Relaxed structures: Ba3NiSb2O9

One point defect at a time was put into Ba3NiSb2O9: O vacancy (next to 1 Ni and 1 Sb); Sb vacancy; Ni-on-Sb antisite. The perfect cell has 30 atoms. Its lattice was held, and the atoms relaxed.

Ba3NiSb2O9 (P-3m1), spin-polarized, relaxed in r2SCAN:
{"group": "P-3m1", "cell": {"a": 5.758, "c": 7.089}, "sites": [["Ba", "1a", 0, 0, 0], ["Ba", "2d", "1/3", "2/3", 0.345], ["Ni", "1b", 0, 0, 0.5], ["O", "3e", 0, 0.5, 0], ["O", "6i", 0.17, 0.34, 0.6761], ["Sb", "2d", "1/3", "2/3", 0.8271]]}

Ba3NiSb2O9 (P-3m1), spin-polarized, relaxed in PBEsol:
{"group": "P-3m1", "cell": {"a": 5.732, "c": 7.057}, "sites": [["Ba", "1a", 0, 0, 0], ["Ba", "2d", "1/3", "2/3", 0.3449], ["Ni", "1b", 0, 0, 0.5], ["O", "3e", 0, 0.5, 0], ["O", "6i", 0.1683, 0.3366, 0.6734], ["Sb", "2d", "1/3", "2/3", 0.8254]]}

A neutral O vacancy (next to 1 Ni and 1 Sb) in Ba3NiSb2O9 (P-3m1), 30-atom cell, spin-polarized, relaxed in r2SCAN:
29
Lattice="5.7577 0 0 -2.8789 4.9863 0 0 0 14.1775" pbc="T T T"
O -1.436 2.495 0.005
O 0 4.982 0.005
O 1.424 2.502 0.064
Sb 2.898 1.651 1.218
O 1.541 0.792 2.336
O 4.323 0.828 2.252
O 2.964 3.256 2.336
Ba 0.071 3.283 2.385
Ni 5.695 0.036 3.442
Ba 2.922 1.637 4.703
O 0.175 1.526 4.75
O 1.645 4.072 4.75
Sb 0.031 3.307 5.757
O 2.799 0.125 7.102
O 4.17 2.5 7.102
O 1.305 2.571 7.104
Ba 5.714 0.025 7.174
Sb 2.841 1.684 8.328
O 1.414 0.89 9.414
O 4.249 0.871 9.446
O 2.815 3.316 9.414
Ba -0.047 3.352 9.489
Ni 5.722 0.02 10.632
Ba 2.864 1.671 11.711
O 0.009 1.687 11.915
O -1.414 4.141 11.885
O 1.423 4.135 11.915
Sb -0.005 3.327 12.942
Ba -2.865 4.978 14.135

A neutral O vacancy (next to 1 Ni and 1 Sb) in Ba3NiSb2O9 (P-3m1), 30-atom cell, spin-polarized, relaxed in PBEsol:
29
Lattice="5.7319 0 0 -2.866 4.964 0 0 0 14.1145" pbc="T T T"
O 1.399 2.502 0.095
Sb 2.881 1.646 1.24
O 4.343 0.802 2.237
O 1.543 0.749 2.409
Ba 0.065 3.272 2.372
O 2.989 3.253 2.409
Ni 5.697 0.02 3.451
O 0.08 1.543 4.69
Ba 2.908 1.63 4.65
O 1.569 4.123 4.69
Sb 0.029 3.293 5.767
O 2.777 0.107 7.028
O 4.162 2.506 7.028
O 1.33 2.542 7.072
Ba 5.682 0.029 7.156
Sb 2.832 1.674 8.294
O 4.264 0.848 9.379
O 1.403 0.865 9.37
O 2.819 3.316 9.37
Ba -0.036 3.33 9.479
Ni 5.709 0.013 10.597
Ba 2.855 1.661 11.673
O 0.019 1.657 11.838
O -1.417 4.127 11.781
O 1.44 4.119 11.838
Sb -0.011 3.315 12.877
O 2.846 0.003 14.107
O 4.286 2.497 14.107
Ba -2.859 4.96 14.075

A neutral Sb vacancy in Ba3NiSb2O9 (P-3m1), 30-atom cell, spin-polarized, relaxed in PBEsol (doubtful):
29
Lattice="5.7319 0 0 -2.866 4.964 0 0 0 14.1145" pbc="T T T"
Ba 0 0 0.013
Sb 2.866 1.655 1.223
O 1.427 0.824 2.247
O 4.305 0.824 2.247
O 2.866 3.317 2.247
Ba 0 3.309 2.584
Ni 0 0 3.529
O 0 1.455 4.499
O -1.606 4.237 4.499
O 1.606 4.237 4.499
Ba 2.866 1.655 4.832
Ba 0 0 6.877
O 2.866 0.065 7.215
O 1.489 2.45 7.215
O 4.243 2.45 7.215
Sb 2.866 1.655 8.331
Ba 0 3.309 9.294
O 1.394 0.805 9.536
O 4.338 0.805 9.536
O 2.866 3.354 9.536
Ni 0 0 10.611
Ba 2.866 1.655 11.71
O 0 1.637 11.801
O -1.449 4.146 11.801
O 1.449 4.146 11.801
Sb 0 3.309 12.868
O 2.866 0 14.08
O -1.433 2.482 14.08
O 1.433 2.482 14.08

A neutral Ni-on-Sb antisite in Ba3NiSb2O9 (P-3m1), 30-atom cell, spin-polarized, relaxed in r2SCAN:
30
Lattice="5.7577 0 0 -2.8789 4.9863 0 0 0 14.1775" pbc="T T T"
Ba 0 0 0.018
O 2.879 0.005 0.021
O 1.444 2.491 0.021
O 4.314 2.491 0.021
Sb 2.879 1.662 1.26
O 1.454 0.839 2.336
O 4.304 0.839 2.336
O 2.879 3.308 2.336
Ba 0 3.324 2.539
Ni 0 0 3.624
O 0 1.699 4.75
O -1.408 4.137 4.75
O 1.408 4.137 4.75
Ba 2.879 1.662 4.751
Ni 0 3.324 5.863
Ba 0 0 7.005
O 2.879 0.005 7.074
O 1.444 2.491 7.074
O 4.314 2.491 7.074
Sb 2.879 1.662 8.231
O 1.473 0.85 9.392
O 4.285 0.85 9.392
Ba 0 3.324 9.404
O 2.879 3.286 9.392
Ni 0 0 10.582
Ba 2.879 1.662 11.711
O 0 1.687 11.884
O -1.418 4.143 11.884
O 1.418 4.143 11.884
Sb 0 3.324 12.952

A neutral Ni-on-Sb antisite in Ba3NiSb2O9 (P-3m1), 30-atom cell, spin-polarized, relaxed in PBEsol:
30
Lattice="5.7319 0 0 -2.866 4.964 0 0 0 14.1145" pbc="T T T"
Ba 0 0 0.048
O 2.866 0.002 0.004
O 1.435 2.481 0.004
O 4.297 2.481 0.004
Sb 2.866 1.655 1.267
O 1.435 0.829 2.339
O 4.297 0.829 2.339
O 2.866 3.307 2.339
Ba 0 3.309 2.521
Ni 0 0 3.761
O 0 1.687 4.705
Ba 2.866 1.655 4.727
O -1.405 4.12 4.705
O 1.405 4.12 4.705
Ni 0 3.309 5.83
Ba 0 0 7.019
O -1.426 2.486 7.024
O 1.426 2.486 7.024
O 0 4.956 7.024
Sb 2.866 1.655 8.195
O 1.444 0.834 9.363
O 4.288 0.834 9.363
Ba 0 3.309 9.354
O 2.866 3.297 9.363
Ni 0 0 10.544
Ba 2.866 1.655 11.658
O 0 1.662 11.795
O -1.426 4.133 11.795
O 1.426 4.133 11.795
Sb 0 3.309 12.879
